Relaxed structures: Zn5S4Te

In Zn5S4Te, every Zn atom was replaced by Cd or Hg. Each began in the structure of Zn5S4Te, and the atoms and the lattice relaxed within its symmetry.

Zn5S4Te (I-4m2), relaxed in r2SCAN:
{"group": "I-4m2", "cell": {"a": 3.929, "c": 27.477}, "sites": [["S", "4f", 0, 0.5, 0.0472], ["S", "4f", 0, 0.5, 0.6416], ["Te", "2c", 0, 0.5, 0.25], ["Zn", "2b", 0, 0, 0.5], ["Zn", "4e", 0, 0, 0.0943], ["Zn", "4e", 0, 0, 0.3109]]}

Cd5S4Te (I-4m2), relaxed in r2SCAN:
{"group": "I-4m2", "cell": {"a": 4.273, "c": 29.755}, "sites": [["Cd", "2b", 0, 0, 0.5], ["Cd", "4e", 0, 0, 0.0944], ["Cd", "4e", 0, 0, 0.3103], ["S", "4f", 0, 0.5, 0.0472], ["S", "4f", 0, 0.5, 0.6419], ["Te", "2c", 0, 0.5, 0.25]]}

Hg5S4Te (I-4m2), relaxed in r2SCAN:
{"group": "I-4m2", "cell": {"a": 4.308, "c": 29.936}, "sites": [["Hg", "2b", 0, 0, 0.5], ["Hg", "4e", 0, 0, 0.0946], ["Hg", "4e", 0, 0, 0.3098], ["S", "4f", 0, 0.5, 0.0473], ["S", "4f", 0, 0.5, 0.6421], ["Te", "2c", 0, 0.5, 0.25]]}
